Crystal record: LiEu2Si3 (C2/m)

The starting structure is Materials Project mp-581678.

VASP relaxed the atoms and the lattice in PBE+U, with PBE PAW potentials (Li_sv, Si, Eu), a 520 eV cutoff, Gaussian smearing of 0.1 eV, U = 6 eV on Eu f and 6×6×4 k-points along the computed cell's own vectors. The spins are collinear and spin–orbit coupling is left out, so no moment has an orbital part. An atom's moment is the part within a sphere round it, so the atoms' moments needn't add up to the cell's. In a test, a search of spin orders like the one below ended with antiparallel spins for three in four known antiferromagnets, and with parallel ones for seven in eight ferromagnets.

Computing times, on virtual CPUs of a shared server
Method | k-points | Work | Runs | Total CPU time
PBE+U (VASP) | 6×6×4 | 1 cell of 12 atoms, relaxed | 8 | 57 h
A total includes any relaxation, mostly from another method's geometry, and further runs for band edges, spin states, other properties or references, whose cells and meshes can differ.

The PBE+U formation energy is against the pure elements, each relaxed by the same method, and has no fitted corrections. In a test on known compounds, such values lay typically 0.05 eV per atom from measured enthalpies, and over 0.18 in one case of ten. It doesn't show whether the crystal is stable against other compounds.

The crystal is monoclinic, C2/m (No. 12), with a = 15.475 Å, b = 4.618 Å, c = 7.832 Å, β = 104.4°. These and the sites are of the conventional cell, and the computed one has 12 atoms.

Element | Site | Position | Spin moment in PBE+U (μB)
Li | 4i | 0.2133, 0, 0.2832 | 0.00
Si | 4i | 0.2033, 0, 0.7064 | −0.04
Si | 4i | 0.0436, 0, 0.1462 | −0.01
Si | 4i | 0.0468, 0, 0.6487 | −0.02
Eu | 4i | 0.3736, 0, 0.0614 | 6.73
Eu | 4i | 0.3875, 0, 0.5717 | 6.72

Property | Method and value
Net spin moment of the 12-atom cell | PBE+U gives 28.41 μB
Formation energy | PBE+U gives −0.466 eV/atom
Volume | PBE+U gives 22.59 Å³ per atom

In PBE+U the state given has parallel spins, and no gap or one of under 0.1 eV. Its spins started with sizes of 7 μB on Eu. The crystal was first relaxed from a start with parallel spins, and two other patterns of signs were then tried at that geometry. The first state is the one given. The nearest other had antiparallel spins that cancel, and lay within 1 meV per atom of Eu of it, above or below. So small a difference leaves the true order open. The relaxation kept the symmetry of the atoms and their starting spins. Any distortions of under 0.02 Å were then averaged out.